Relaxed structures: MnNi3

In MnNi3, one Mn atom in 8 was replaced by Zn or Cd. All runs used one cell of 32 atoms, in which the atoms and the lattice relaxed.

Zn substituting for Mn in MnNi3 (Pm-3m), 1 in 8, spin-polarized, relaxed in r2SCAN:
{"group": "Pm-3m", "cell": {"a": 7.089}, "sites": [["Mn", "1b", 0.5, 0.5, 0.5], ["Mn", "3c", 0, 0.5, 0.5], ["Mn", "3d", 0, 0, 0.5], ["Ni", "12i", 0, 0.2497, 0.2497], ["Ni", "12j", 0.2497, 0.2497, 0.5], ["Zn", "1a", 0, 0, 0]]}

Zn substituting for Mn in MnNi3 (Pm-3m), 1 in 8, spin-polarized, relaxed in PBEsol:
{"group": "Pm-3m", "cell": {"a": 7.012}, "sites": [["Mn", "1b", 0.5, 0.5, 0.5], ["Mn", "3c", 0, 0.5, 0.5], ["Mn", "3d", 0, 0, 0.5], ["Ni", "12i", 0, 0.2508, 0.2508], ["Ni", "12j", 0.25, 0.25, 0.5], ["Zn", "1a", 0, 0, 0]]}

Zn substituting for Mn in MnNi3 (Pm-3m), 1 in 8, spin-polarized, relaxed in r2SCAN+rVV10:
{"group": "Pm-3m", "cell": {"a": 7.062}, "sites": [["Mn", "1b", 0.5, 0.5, 0.5], ["Mn", "3c", 0, 0.5, 0.5], ["Mn", "3d", 0, 0, 0.5], ["Ni", "12i", 0, 0.2497, 0.2497], ["Ni", "12j", 0.2497, 0.2497, 0.5], ["Zn", "1a", 0, 0, 0]]}

Cd substituting for Mn in MnNi3 (Pm-3m), 1 in 8, spin-polarized, relaxed in r2SCAN:
{"group": "Pm-3m", "cell": {"a": 7.132}, "sites": [["Cd", "1a", 0, 0, 0], ["Mn", "1b", 0.5, 0.5, 0.5], ["Mn", "3c", 0, 0.5, 0.5], ["Mn", "3d", 0, 0, 0.5], ["Ni", "12i", 0, 0.2553, 0.2553], ["Ni", "12j", 0.2507, 0.2507, 0.5]]}

Cd substituting for Mn in MnNi3 (Pm-3m), 1 in 8, spin-polarized, relaxed in PBEsol:
{"group": "Pm-3m", "cell": {"a": 7.052}, "sites": [["Cd", "1a", 0, 0, 0], ["Mn", "1b", 0.5, 0.5, 0.5], ["Mn", "3c", 0, 0.5, 0.5], ["Mn", "3d", 0, 0, 0.5], ["Ni", "12i", 0, 0.2564, 0.2564], ["Ni", "12j", 0.2512, 0.2512, 0.5]]}

Cd substituting for Mn in MnNi3 (Pm-3m), 1 in 8, spin-polarized, relaxed in r2SCAN+rVV10:
{"group": "Pm-3m", "cell": {"a": 7.104}, "sites": [["Cd", "1a", 0, 0, 0], ["Mn", "1b", 0.5, 0.5, 0.5], ["Mn", "3c", 0, 0.5, 0.5], ["Mn", "3d", 0, 0, 0.5], ["Ni", "12i", 0, 0.2552, 0.2552], ["Ni", "12j", 0.2507, 0.2507, 0.5]]}
